Relaxed structures from a DFT study of Ta on Ca's site in CaF2 (Fm-3m)

They can include metastable forms and reference structures, such as a clean host or a free molecule. Learned potentials proposed many of the starting structures, and made any amorphous part.

A periodic cell (Ca19F40Ta, charge +1, net moment 2 μB), relaxed in HSE06:
60
Lattice="-2.7192 5.4383 8.1575 8.1575 5.4383 2.7192 -8.1575 5.4383 -2.7192" pbc="T T T"
F -6.885 6.714 -1.45
F -4.12 4.072 -1.345
F -4.12 6.806 -1.345
Ta 0.001 0.001 0.001
Ca -2.727 2.734 0.009
Ca -5.43 5.439 0.016
Ca 0.001 5.439 0.001
Ca -2.727 8.144 0.01
F -6.794 6.806 1.32
F -1.268 9.603 1.272
F 1.272 9.603 1.269
F -4.072 4.085 1.38
F -1.355 4.061 1.382
F 1.382 4.061 1.356
F -4.072 6.793 1.38
F -1.355 6.818 1.381
F 1.382 6.818 1.356
F -4.037 9.511 1.363
Ca 0.01 2.734 2.729
Ca 2.751 5.439 2.718
Ca 0.01 8.144 2.729
Ca -5.438 8.158 2.72
Ca -2.734 10.877 2.728
Ca -2.716 5.439 2.75
F 6.889 6.714 3.991
F -1.372 9.51 4.037
F 1.363 9.511 4.039
F -1.372 12.244 4.037
F -1.345 4.072 4.122
F 1.38 4.085 4.073
F -4.08 6.805 4.12
F -1.345 6.806 4.122
F 1.38 6.793 4.074
F 4.12 6.805 4.082
F -6.837 9.511 4.077
F -4.097 9.523 4.085
F -4.097 12.232 4.086
F -9.607 9.603 4.168
Ca 0.017 5.439 5.431
Ca -2.727 8.172 5.431
Ca 2.72 8.158 5.439
Ca -5.468 10.877 5.441
Ca -0.001 10.878 5.409
Ca -2.726 13.582 5.43
F 1.32 6.806 6.796
F -4.099 9.499 6.803
F -1.362 9.499 6.777
F 1.355 9.523 6.779
F 4.077 9.511 6.839
F 1.354 12.232 6.779
F -4.099 12.256 6.802
F -1.363 12.256 6.778
F -3.989 6.713 6.889
F -1.449 6.714 6.887
Ca 0.009 8.172 8.15
Ca 2.712 10.878 8.142
Ca 0.01 13.582 8.149
F 1.403 9.511 9.504
F 1.403 12.244 9.504
F 4.168 9.603 9.608

A periodic cell (Ca19F40Ta, net moment 1 μB), relaxed in HSE06:
60
Lattice="-2.7192 5.4383 8.1575 8.1575 5.4383 2.7192 -8.1575 5.4383 -2.7192" pbc="T T T"
F -4.204 4.045 -1.318
F -6.756 6.596 -1.33
F -4.094 6.79 -1.336
Ca -2.673 2.685 0.026
Ca -0.028 5.375 0.012
Ca -2.718 8.152 0.023
Ca -5.4 5.421 0.062
F -0.251 2.338 0.239
F 1.042 9.627 1.092
F -6.801 6.788 1.348
F -4.087 9.511 1.349
F -4.106 4.069 1.437
F 1.425 4.098 1.385
F -1.457 4.156 1.408
F -4.078 6.796 1.378
F -1.374 6.824 1.389
F 1.351 6.841 1.372
F -1.365 9.584 1.367
Ca -0.027 2.697 2.643
Ca 2.738 5.449 2.729
Ca -0.034 8.136 2.729
Ca -5.453 8.166 2.719
Ca -2.712 10.874 2.71
Ca -2.748 5.441 2.774
Ta 7.945 5.687 2.924
F -9.321 9.283 3.876
F -1.387 4.067 4.012
F 1.359 9.484 3.987
F -1.385 12.244 4.046
F 1.351 4.056 4.067
F -4.126 6.791 4.093
F -1.378 6.796 4.136
F 1.359 6.778 4.085
F 4.099 6.816 4.099
F -6.729 9.514 4.104
F -4.061 9.497 4.081
F -1.373 9.488 4.079
F -4.114 12.221 4.089
Ca -0.018 5.368 5.434
Ca -5.469 10.883 5.437
Ca -0.03 10.856 5.39
Ca -2.755 8.128 5.487
Ca 2.7 8.127 5.455
Ca -2.684 13.573 5.456
F -4.131 6.593 6.755
F 1.29 6.794 6.802
F -1.365 9.445 6.768
F -4.172 9.53 6.763
F 1.317 9.498 6.75
F -1.398 12.102 6.8
F 1.318 12.218 6.772
F -4.104 12.281 6.809
F -1.464 6.592 6.884
F 4.036 9.492 6.931
Ca 2.633 10.866 8.11
Ca -0.035 13.578 8.118
Ca -0.066 8.112 8.154
F 1.438 9.48 9.483
F 1.35 12.225 9.503
F 4.344 9.627 9.835

A periodic cell (Ca19F40Ta, charge -1, net moment 2 μB), relaxed in HSE06:
60
Lattice="-2.7192 5.4383 8.1575 8.1575 5.4383 2.7192 -8.1575 5.4383 -2.7192" pbc="T T T"
F -4.129 4.025 -1.336
F -6.336 7.117 -0.926
Ca -2.73 2.691 0.035
Ca -5.446 5.392 0.032
Ca -0.037 5.4 -0.003
Ca -2.769 8.088 -0.041
F -0.089 2.228 0.315
F 1.358 4.241 1.349
F -1.388 6.799 1.346
F -1.333 9.465 1.264
F 1.255 9.655 1.335
F -4.117 4.051 1.412
F -1.462 4.112 1.384
F -4.092 6.77 1.364
F 4.042 6.768 1.38
F 1.339 6.877 1.362
F -4.074 9.478 1.355
F -6.837 6.733 1.512
Ca 0.02 2.68 2.642
Ca -2.751 5.427 2.739
Ca 2.723 5.426 2.728
Ca -5.464 8.123 2.723
Ca 0.007 8.152 2.705
Ca -2.745 10.885 2.695
Ta 7.572 5.68 2.922
F -9.387 9.344 3.929
F -1.386 4.07 4.021
F -1.384 6.798 4.027
F -1.377 9.498 4.03
F 1.363 4.036 4.071
F -4.119 6.76 4.079
F 1.326 6.766 4.069
F 3.996 6.816 4.129
F -6.753 9.497 4.086
F -4.068 9.468 4.071
F 1.337 9.46 4.088
F -4.099 12.213 4.088
F -1.399 12.242 4.058
Ca -0.025 5.378 5.423
Ca -2.711 8.121 5.442
Ca -5.432 10.838 5.419
Ca -0.042 10.859 5.435
Ca -2.695 13.584 5.45
Ca 2.67 8.126 5.472
F -4.149 6.717 6.707
F -1.341 6.713 6.679
F -1.391 9.49 6.747
F 1.338 6.766 6.79
F -4.13 9.495 6.77
F 1.303 9.489 6.793
F -6.66 12.142 6.761
F -4.044 12.229 6.788
F -1.379 12.153 6.807
F 4.031 9.486 6.853
F 1.322 12.216 6.859
Ca -0.121 8.092 8.145
Ca 2.629 10.826 8.145
Ca -0.057 13.626 8.157
F 1.346 9.452 9.492
F 4.138 9.525 9.604

A periodic cell (Ca19F40Ta, charge -2, net moment 3 μB), relaxed in HSE06:
60
Lattice="-2.7192 5.4383 8.1575 8.1575 5.4383 2.7192 -8.1575 5.4383 -2.7192" pbc="T T T"
F -6.27 7.167 -0.878
Ca -2.747 2.697 0.021
Ca -5.458 5.379 0.026
Ca -0.039 5.398 0.007
Ca -2.776 8.102 -0.034
F -0.026 2.216 0.25
F -4.096 6.761 1.341
F -1.406 6.761 1.32
F -1.318 9.37 1.311
F -4.132 4.048 1.405
F -1.465 4.099 1.37
F 1.336 4.22 1.354
F 1.314 6.794 1.364
F 4.009 6.778 1.37
F -4.101 9.462 1.371
F -6.834 6.714 1.523
F 1.487 9.407 1.488
Ca -0.014 2.606 2.594
Ca -2.752 5.414 2.716
Ca 2.708 5.408 2.725
Ca -5.471 8.113 2.709
Ca 0.019 8.147 2.707
Ca -2.739 10.905 2.699
Ta 7.323 5.737 2.978
F -1.393 4.065 4.025
F -4.128 6.75 4.01
F -1.408 6.779 3.967
F -9.409 9.408 3.973
F 1.348 4.023 4.067
F 1.298 6.753 4.076
F 3.917 6.808 4.135
F -6.757 9.486 4.071
F -4.078 9.463 4.069
F -1.38 9.497 4.053
F -4.075 12.232 4.101
F -1.405 12.249 4.145
F 1.325 9.459 4.155
Ca -0.017 5.373 5.411
Ca -2.689 8.132 5.438
Ca -5.411 10.84 5.418
Ca -0.052 10.864 5.443
Ca 2.662 8.125 5.485
Ca -2.693 13.62 5.476
F -1.159 6.884 6.534
F -4.15 6.802 6.566
F 1.406 6.743 6.799
F -6.768 9.486 6.791
F -4.098 9.532 6.767
F 1.298 9.485 6.822
F -1.394 9.555 6.761
F -6.635 12.144 6.752
F -1.373 12.198 6.836
F -4.028 12.258 6.787
F 4.027 9.493 6.852
F 1.323 12.213 6.859
Ca -0.148 8.101 8.147
Ca 2.627 10.839 8.157
Ca -0.049 13.618 8.173
F 1.313 9.455 9.496
F 4.05 9.55 9.583

A periodic cell (Ca19F40Ta, charge -3, net moment 2 μB), relaxed in HSE06:
60
Lattice="-2.7192 5.4383 8.1575 8.1575 5.4383 2.7192 -8.1575 5.4383 -2.7192" pbc="T T T"
F -4.062 6.751 -1.306
F -6.672 6.974 -1.287
Ca -2.669 2.729 -0.004
Ca -5.444 5.483 -0.028
Ca -2.576 8.309 -0.008
Ta -0.295 10.578 -0.002
F 1.369 9.648 1.249
F -4.047 4.106 1.279
F -1.238 6.674 1.269
F -4.146 6.752 1.343
F 1.425 6.912 1.35
F -4.227 9.657 1.324
F -1.356 4.05 1.402
F 1.333 4.182 1.416
F 3.931 4.212 1.421
F -6.759 6.873 1.398
F -2.553 8.333 2.572
Ca -0.169 8.296 2.589
Ca -2.607 10.72 2.62
Ca 0.027 2.745 2.742
Ca -2.668 5.615 2.689
Ca 2.7 5.56 2.743
Ca -5.271 8.202 2.754
F 6.918 6.778 3.99
F 4.139 6.875 4.05
F 1.398 9.569 4.003
F -3.963 12.203 3.954
F -1.307 12.267 4.026
F -1.329 4.1 4.14
F 1.342 4.131 4.105
F -1.25 6.764 4.107
F 1.408 6.875 4.1
F -6.775 9.566 4.072
F -4.074 6.799 4.216
F -4.109 9.591 4.208
F -1.242 9.622 4.243
F -9.521 9.655 4.167
Ca -2.632 8.176 5.396
Ca -5.369 11.038 5.444
Ca 0.065 10.992 5.44
Ca 0.019 5.481 5.459
Ca 2.791 8.213 5.486
Ca -2.872 13.699 5.501
F 4.21 9.649 6.614
F 1.364 9.617 6.696
F 1.407 6.792 6.755
F -1.212 6.962 6.753
F -6.751 9.544 6.765
F -4.004 9.452 6.839
F -3.915 12.077 6.815
F -1.278 12.338 6.774
F 1.421 12.316 6.805
F -3.937 6.759 6.903
F -1.273 9.605 6.862
Ca 0.062 13.65 8.132
Ca 0.148 8.191 8.178
Ca -2.624 10.871 8.155
F 2.929 8.354 8.31
Ca 2.846 10.701 8.286
F 1.43 12.303 9.496

A periodic cell (Ca19F40Ta, charge -4, net moment 3 μB), relaxed in HSE06:
60
Lattice="-2.7192 5.4383 8.1575 8.1575 5.4383 2.7192 -8.1575 5.4383 -2.7192" pbc="T T T"
F -4.071 6.823 -1.33
F -6.748 6.93 -1.277
Ca -2.699 2.733 -0.004
Ca 0.035 5.367 0.023
Ca -5.429 5.502 -0.033
Ca -2.597 8.293 0.024
F -4.045 4.14 1.253
F -1.38 4.103 1.315
F -1.242 6.687 1.287
F -4.147 6.833 1.334
F -4.271 9.666 1.341
F 1.31 4.14 1.42
F 3.897 4.227 1.419
F -6.74 6.89 1.369
F 1.401 6.907 1.364
F 1.391 9.635 1.362
F -2.442 8.429 2.496
Ca -0.118 8.282 2.612
Ca -2.617 10.769 2.582
Ca 2.674 5.603 2.736
Ca -2.721 5.65 2.684
Ca -0.041 2.771 2.825
Ca -5.412 8.271 2.764
F -8.388 8.394 2.941
F -1.511 4.167 3.897
F 1.32 4.259 4.049
F -1.396 12.181 4.027
F -4.043 12.289 3.974
F -1.263 6.78 4.146
F 4.086 6.892 4.06
F 6.816 6.94 4.123
F 1.377 6.978 4.057
F 1.433 9.654 4.073
F -4.068 6.913 4.182
F -1.172 9.618 4.247
F -6.649 9.672 4.156
F -4.033 9.654 4.159
Ca -2.617 8.2 5.378
Ca -5.374 11.042 5.435
Ca -0.167 5.294 5.543
Ca 2.721 8.239 5.464
Ca 0.065 11.066 5.474
Ca -2.686 13.665 5.516
F 4.028 9.759 6.546
F 1.351 6.858 6.786
F -4.056 9.416 6.779
F -6.781 9.585 6.767
F 1.298 9.586 6.779
F -3.951 12.037 6.837
F -3.93 6.744 6.911
F -1.318 6.887 6.857
F -1.345 9.492 6.861
F -1.35 12.074 6.92
F 1.497 12.242 6.872
Ca -0.074 13.71 7.994
Ta -2.817 16.068 8.014
Ca 0.045 8.196 8.201
Ca 2.828 10.768 8.271
F 3.168 8.569 8.564
F 1.42 12.325 9.509

A periodic cell (Ca19F40Ta, charge -5, net moment 4 μB), relaxed in HSE06:
60
Lattice="-2.7192 5.4383 8.1575 8.1575 5.4383 2.7192 -8.1575 5.4383 -2.7192" pbc="T T T"
F -6.936 6.84 -1.41
F -4.131 6.868 -1.33
Ca -5.517 5.397 -0.145
Ca -2.753 2.78 -0.039
Ca -2.616 8.283 0.028
F -4.03 4.201 1.248
F -1.338 6.699 1.206
F -1.393 4.152 1.307
F -6.77 6.933 1.266
F -4.189 6.863 1.298
F 1.286 3.983 1.366
F 1.229 6.605 1.354
F -4.268 9.718 1.361
F 3.891 4.231 1.468
F 2.177 8.689 2.162
F -2.405 8.488 2.417
Ca -2.759 5.649 2.644
Ca -0.05 8.23 2.571
Ca -2.579 10.794 2.592
Ca 2.651 5.643 2.744
Ca -5.446 8.269 2.7
Ca -0.104 2.773 2.804
F -8.355 8.387 2.924
F -1.546 4.161 3.904
F 1.296 4.261 3.984
F 4.002 6.931 4.035
F -4.06 12.358 3.956
F -1.309 6.768 4.114
F -4.07 6.952 4.122
F -6.579 9.71 4.051
F -3.989 9.695 4.142
F -1.427 12.173 4.094
F 1.299 6.942 4.151
F 6.598 7.085 4.237
F -1.141 9.599 4.23
F 1.451 9.803 4.286
Ta -10.716 10.695 5.219
Ca -2.637 8.227 5.335
Ca 2.703 8.289 5.429
Ca -5.375 11.09 5.381
Ca -0.143 5.288 5.53
Ca 0.063 11.108 5.496
Ca -2.665 13.681 5.551
F 3.992 9.79 6.554
F -6.588 9.677 6.678
F -1.39 6.886 6.827
F 1.329 6.915 6.796
F -3.998 9.439 6.759
F -1.322 9.491 6.821
F -3.942 12.049 6.785
F 1.527 12.269 6.845
F -4.013 6.863 6.879
F 1.294 9.625 6.892
F -1.349 12.113 6.945
Ca -2.711 10.77 8.141
Ca -0.067 13.739 8.081
Ca 0.028 8.208 8.206
Ca 2.831 10.817 8.281
F 3.199 8.621 8.632
F 1.399 12.304 9.467

A periodic cell (Ca19F40Ta, charge -1, net moment 4 μB), relaxed in HSE06:
60
Lattice="-2.7192 5.4383 8.1575 8.1575 5.4383 2.7192 -8.1575 5.4383 -2.7192" pbc="T T T"
F -6.48 6.977 -1.097
Ca -2.726 2.79 -0.022
Ca -5.47 5.388 0.009
Ca -0.021 5.409 0.008
Ca -2.779 8.071 -0.016
F -0.476 2.187 0.468
F -4.112 6.769 1.335
F -1.382 6.78 1.347
F 1.351 6.764 1.348
F -4.116 4.058 1.387
F -1.466 4.174 1.409
F 1.364 4.157 1.356
F 4.058 6.812 1.367
F -1.355 9.337 1.375
F -4.098 9.476 1.378
F -6.842 6.766 1.455
F 1.454 9.401 1.471
Ca 0.052 2.707 2.662
Ca -2.748 5.446 2.739
Ca 2.758 5.425 2.716
Ca -5.475 8.129 2.715
Ca 0.052 8.119 2.723
Ca -2.769 10.818 2.767
Ta 7.196 5.629 2.905
F -4.12 6.776 4.003
F -1.358 6.783 4.037
F -9.443 9.423 3.993
F -1.396 12.25 3.998
F -1.371 4.073 4.051
F 1.364 4.061 4.065
F 1.398 6.764 4.076
F 4.124 6.825 4.128
F -6.766 9.501 4.077
F -4.078 9.468 4.082
F -1.364 9.497 4.07
F 1.339 9.477 4.142
F -4.072 12.211 4.095
Ca -2.672 8.134 5.442
Ca -5.424 10.859 5.422
Ca -0.035 10.864 5.428
Ca -2.68 13.6 5.449
Ca -0.023 5.404 5.455
Ca 2.712 8.132 5.463
F -4.094 6.748 6.533
F -1.256 6.852 6.681
F 1.395 6.772 6.788
F -6.77 9.514 6.79
F -4.085 9.529 6.765
F -1.375 9.532 6.786
F 1.325 9.492 6.792
F -6.698 12.18 6.757
F -4.048 12.24 6.792
F -1.374 12.195 6.778
F 1.32 12.217 6.827
F 4.05 9.494 6.852
Ca -0.061 8.103 8.147
Ca 2.628 10.846 8.116
Ca -0.049 13.625 8.155
F 1.347 9.472 9.496
F 4.088 9.489 9.598

A periodic cell (Ca19F40Ta, charge -3, net moment 4 μB), relaxed in HSE06:
60
Lattice="-2.7192 5.4383 8.1575 8.1575 5.4383 2.7192 -8.1575 5.4383 -2.7192" pbc="T T T"
F -4.064 4.104 -1.355
F -4.07 6.76 -1.325
F -6.769 6.964 -1.267
Ta -0.274 10.646 -0.075
Ca -2.71 2.755 0.038
Ca -5.462 5.495 -0.048
Ca -2.646 8.28 -0.004
F 1.39 9.699 1.103
F -1.235 6.711 1.224
F -4.081 4.165 1.305
F -1.374 4.155 1.305
F -4.141 6.824 1.317
F -4.24 9.705 1.336
F 1.309 4.18 1.441
F 3.881 4.193 1.416
F -6.766 6.855 1.398
F 1.416 6.972 1.45
F -2.422 8.47 2.415
Ca -0.142 8.271 2.608
Ca -2.644 10.805 2.641
Ca -2.677 5.625 2.655
Ca 2.673 5.569 2.741
Ca -0.026 2.79 2.793
Ca -5.291 8.243 2.753
F -8.987 9.023 3.595
F -1.377 4.24 3.928
F -4.014 12.25 3.935
F 4.008 6.923 4.02
F 1.394 9.557 3.958
F 1.342 4.12 4.127
F -1.269 6.846 4.141
F 1.35 6.861 4.131
F -6.589 9.621 4.134
F -4.028 6.848 4.183
F -4.002 9.611 4.179
F -1.224 9.667 4.224
F -1.321 12.336 4.243
F 6.648 7.065 4.334
Ca 0.027 5.435 5.45
Ca -2.641 8.175 5.42
Ca -5.338 11.016 5.447
Ca 2.754 8.227 5.462
Ca 0.084 10.978 5.463
Ca -2.802 13.714 5.469
F 4.155 9.681 6.621
F 1.34 9.582 6.732
F -3.812 12.049 6.738
F 1.365 6.844 6.796
F -4.057 9.445 6.796
F 1.517 12.291 6.796
F -1.325 6.648 6.872
F -3.976 6.793 6.946
F -1.328 9.363 6.868
F -1.133 11.993 7.015
Ca 0.091 13.603 8.116
Ca 0.069 8.15 8.212
Ca -2.648 10.816 8.155
Ca 2.795 10.739 8.255
F 3.056 8.478 8.497
F 1.44 12.274 9.488

A periodic cell (Ca19F40Ta, charge -4, net moment 1 μB), relaxed in HSE06:
60
Lattice="-2.7192 5.4383 8.1575 8.1575 5.4383 2.7192 -8.1575 5.4383 -2.7192" pbc="T T T"
F -4.065 6.726 -1.321
F -6.656 6.993 -1.27
Ca -2.647 2.682 -0.012
Ca -5.431 5.481 -0.027
Ca -2.489 8.403 -0.008
Ta -0.362 10.526 -0.004
F -4.041 4.093 1.276
F -1.253 6.632 1.289
F 1.426 9.651 1.284
F -1.372 4.047 1.398
F 1.298 4.192 1.427
F 3.868 4.199 1.398
F -4.169 6.728 1.372
F -6.766 6.871 1.398
F 1.433 6.896 1.359
F -4.297 9.654 1.366
Ca -0.168 8.301 2.53
F -2.559 8.34 2.559
Ca -2.601 10.725 2.553
Ca 0.015 2.746 2.744
Ca -2.68 5.6 2.691
Ca 2.712 5.557 2.744
Ca -5.277 8.188 2.766
F 6.934 6.834 4.03
F 1.415 9.572 4.022
F -3.966 12.203 3.951
F -1.298 12.267 4.043
F -1.342 4.105 4.125
F 1.309 4.127 4.105
F -1.256 6.761 4.093
F 1.415 6.869 4.105
F 4.115 6.894 4.054
F -6.759 9.573 4.069
F -9.459 9.666 4.127
F -4.08 6.796 4.212
F -4.107 9.579 4.217
F -1.231 9.617 4.232
Ca 0.02 5.488 5.446
Ca -2.626 8.182 5.382
Ca -5.364 11.027 5.44
Ca 0.065 10.984 5.437
Ca 2.797 8.219 5.5
Ca -2.869 13.707 5.556
F 4.201 9.645 6.625
F -1.179 6.989 6.72
F 1.356 9.614 6.7
F 1.418 6.788 6.751
F -6.725 9.53 6.76
F -3.995 9.452 6.844
F -3.912 12.038 6.784
F -1.267 12.318 6.777
F 1.401 12.335 6.793
F -3.898 6.817 6.86
F -1.276 9.61 6.867
Ca 0.031 13.671 8.13
Ca 0.15 8.175 8.176
Ca -2.632 10.882 8.155
F 2.918 8.354 8.32
Ca 2.856 10.701 8.365
F 1.406 12.314 9.48

A periodic cell (Ca19F40Ta, charge +3), relaxed in DD-RSH-CAM:
60
Lattice="-2.7192 5.4383 8.1575 8.1575 5.4383 2.7192 -8.1575 5.4383 -2.7192" pbc="T T T"
F -6.673 6.288 -1.67
F -4.249 4.069 -1.317
F -4.121 6.829 -1.291
Ta 0.001 0.029 0.001
Ca -2.789 2.794 0.01
Ca 0 5.445 0.001
Ca -2.768 8.082 0.045
Ca -5.347 5.457 0.123
F -1.574 10.097 0.912
F -0.775 1.441 1.142
F -6.805 6.827 1.231
F 0.669 9.497 1.199
F 1.422 3.978 1.356
F -4.05 4.083 1.437
F -1.357 4.118 1.441
F 1.408 6.783 1.353
F -1.354 6.91 1.438
F -4.073 9.459 1.367
F -4.053 6.767 1.459
Ca 2.824 5.423 2.693
Ca -5.437 8.149 2.72
Ca -2.857 10.844 2.749
Ca 0.002 2.857 2.822
Ca -2.709 5.444 2.836
Ca 0.06 7.992 2.846
F -1.378 9.483 3.888
F -1.424 12.218 3.912
F 1.383 9.493 3.981
F 1.41 4.103 4.069
F 1.479 6.756 4.097
F 4.224 6.804 4.058
F -6.801 9.459 4.072
F -4.127 9.542 4.088
F -4.197 12.195 4.061
F -4.069 6.827 4.209
F -1.293 6.78 4.248
F -1.338 4.045 4.27
F -9.298 10.105 4.528
Ca -2.719 8.297 5.336
Ca -0.008 10.883 5.323
Ca -2.777 13.429 5.312
Ca 0.141 5.405 5.409
Ca 2.72 8.17 5.439
Ca -5.541 10.861 5.465
F 1.333 9.522 6.722
F -1.36 9.558 6.718
F 1.335 12.206 6.7
F -1.363 12.35 6.721
F 1.216 6.804 6.819
F -4.14 9.416 6.802
F -4.125 12.222 6.805
F 4.057 9.493 6.897
F -1.948 6.884 7.022
F -3.381 14.936 6.959
F -4.205 6.285 7.113
Ca 2.63 10.896 8.036
Ca 0.072 8.232 8.148
Ca 0.051 13.522 8.114
F 1.403 12.268 9.449
F 1.532 9.507 9.476

A periodic cell (Ca19F40Ta, charge +2, net moment 1 μB), relaxed in DD-RSH-CAM:
60
Lattice="-2.7192 5.4383 8.1575 8.1575 5.4383 2.7192 -8.1575 5.4383 -2.7192" pbc="T T T"
Ta -8.154 5.442 -2.71
F -6.705 6.361 -1.564
F -4.204 4.083 -1.318
F -4.092 6.836 -1.311
Ca -2.744 2.744 0.022
Ca 0.004 5.439 0.004
Ca -2.713 8.13 0.019
Ca -5.35 5.463 0.096
F -0.932 1.501 1.104
F 0.91 9.391 1.125
F -1.481 9.976 1.108
F -6.798 6.827 1.271
F 1.414 3.964 1.355
F -4.046 4.072 1.429
F -1.349 4.15 1.429
F 1.395 6.729 1.361
F -4.046 6.779 1.432
F -1.35 6.915 1.426
F -4.073 9.472 1.366
Ca 2.801 5.419 2.7
Ca -5.433 8.153 2.722
Ca 0.004 2.803 2.773
Ca -2.708 5.451 2.806
Ca 0.055 8.056 2.794
Ca -2.823 10.847 2.759
F -1.366 9.485 3.958
F 1.386 9.513 3.991
F -1.407 12.218 3.954
F 1.394 4.096 4.062
F 1.452 6.781 4.082
F 4.201 6.794 4.077
F -6.794 9.471 4.078
F -4.104 9.536 4.1
F -4.166 12.22 4.08
F -1.345 4.045 4.207
F -4.071 6.828 4.178
F -1.303 6.781 4.213
F -9.378 9.997 4.35
Ca 0.115 5.406 5.401
Ca -2.713 8.246 5.389
Ca 2.721 8.166 5.442
Ca -0.003 10.891 5.36
Ca -2.768 13.49 5.368
Ca -5.513 10.857 5.463
F 1.333 9.51 6.737
F -1.363 9.593 6.735
F 1.334 12.219 6.733
F -1.362 12.358 6.74
F 1.241 6.794 6.805
F -4.127 9.398 6.808
F -4.109 12.164 6.803
F 4.059 9.513 6.896
F -4.176 6.342 7.023
F -1.8 6.952 7.075
F -3.603 14.818 7.051
Ca 0.03 8.184 8.143
Ca 2.635 10.903 8.067
Ca 0.001 13.572 8.146
F 1.495 9.52 9.482
F 1.377 12.276 9.474

A periodic cell (Ca19F40Ta, charge +1, net moment 2 μB), relaxed in DD-RSH-CAM:
60
Lattice="-2.7192 5.4383 8.1575 8.1575 5.4383 2.7192 -8.1575 5.4383 -2.7192" pbc="T T T"
F -6.893 6.706 -1.456
F -4.12 4.072 -1.344
F -4.119 6.806 -1.345
Ta 0.001 0.002 0.001
Ca -2.726 2.731 0.009
Ca -5.431 5.439 0.014
Ca 0.001 5.439 0.001
Ca -2.726 8.147 0.01
F -6.793 6.805 1.319
F -1.261 9.61 1.264
F 1.265 9.61 1.262
F -4.072 4.084 1.379
F -1.355 4.059 1.382
F 1.382 4.06 1.357
F -4.072 6.794 1.379
F -1.355 6.819 1.382
F 1.382 6.819 1.356
F -4.036 9.511 1.364
Ca 0.01 2.731 2.728
Ca 2.751 5.439 2.72
Ca 0.01 8.147 2.728
Ca -5.438 8.158 2.72
Ca -2.732 10.877 2.726
Ca -2.718 5.439 2.751
F 6.896 6.707 3.984
F -1.373 9.51 4.038
F 1.364 9.511 4.038
F -1.373 12.244 4.037
F -1.345 4.072 4.121
F 1.379 4.084 4.073
F -4.081 6.805 4.121
F -1.344 6.806 4.122
F 1.379 6.794 4.074
F 4.121 6.805 4.083
F -6.838 9.512 4.076
F -4.096 9.523 4.085
F -4.096 12.232 4.085
F -9.614 9.61 4.176
Ca 0.015 5.439 5.433
Ca -2.728 8.169 5.432
Ca 2.72 8.158 5.438
Ca -5.468 10.877 5.439
Ca 0.001 10.878 5.408
Ca -2.726 13.585 5.431
F 1.319 6.806 6.795
F -4.099 9.498 6.802
F -1.362 9.498 6.777
F 1.355 9.522 6.78
F 4.076 9.511 6.84
F 1.355 12.232 6.78
F -4.1 12.257 6.802
F -1.363 12.257 6.777
F -3.982 6.706 6.896
F -1.456 6.706 6.894
Ca 2.713 10.879 8.145
Ca 0.009 13.585 8.149
Ca 0.008 8.169 8.15
F 1.403 9.51 9.503
F 1.402 12.245 9.504
F 4.176 9.61 9.615

A periodic cell (Ca19F40Ta, net moment 1 μB), relaxed in DD-RSH-CAM:
60
Lattice="-2.7192 5.4383 8.1575 8.1575 5.4383 2.7192 -8.1575 5.4383 -2.7192" pbc="T T T"
F -4.202 4.05 -1.32
F -6.757 6.601 -1.331
F -4.094 6.796 -1.338
Ca -2.671 2.696 0.016
Ca -0.03 5.374 0.014
Ca -2.715 8.153 0.031
Ca -5.396 5.429 0.062
Ta -0.202 0.244 0.191
F -0.253 2.343 0.245
F 1.029 9.62 1.076
F -6.8 6.789 1.348
F -4.101 4.072 1.439
F 1.429 4.101 1.381
F -1.456 4.16 1.405
F -4.08 6.8 1.38
F -1.375 6.82 1.389
F 1.351 6.838 1.373
F -4.09 9.512 1.353
F -1.376 9.566 1.376
Ca -0.013 2.712 2.642
Ca 2.739 5.451 2.731
Ca -0.04 8.137 2.722
Ca -5.455 8.169 2.717
Ca -2.725 10.86 2.724
Ca -2.75 5.45 2.772
F -9.302 9.268 3.855
F -1.39 4.067 4.004
F 1.353 9.49 3.986
F 1.353 4.063 4.065
F -4.128 6.794 4.096
F -1.379 6.796 4.139
F 1.357 6.785 4.081
F 4.087 6.819 4.096
F -6.73 9.516 4.105
F -4.061 9.491 4.087
F -1.376 9.484 4.088
F -4.12 12.216 4.086
F -1.383 12.243 4.053
Ca -0.01 5.37 5.424
Ca -5.47 10.883 5.439
Ca -0.034 10.861 5.395
Ca -2.753 8.121 5.498
Ca 2.699 8.129 5.451
Ca -2.683 13.559 5.451
F 1.315 9.498 6.746
F -4.131 6.594 6.756
F 1.289 6.794 6.802
F -1.367 9.446 6.774
F -4.168 9.531 6.764
F -1.4 12.099 6.809
F 1.319 12.223 6.771
F -4.105 12.277 6.81
F -1.462 6.592 6.886
F 4.04 9.488 6.929
F -3.802 15.052 7.127
Ca 2.632 10.87 8.106
Ca -0.03 13.571 8.122
Ca -0.07 8.111 8.152
F 1.44 9.48 9.485
F 1.353 12.227 9.504
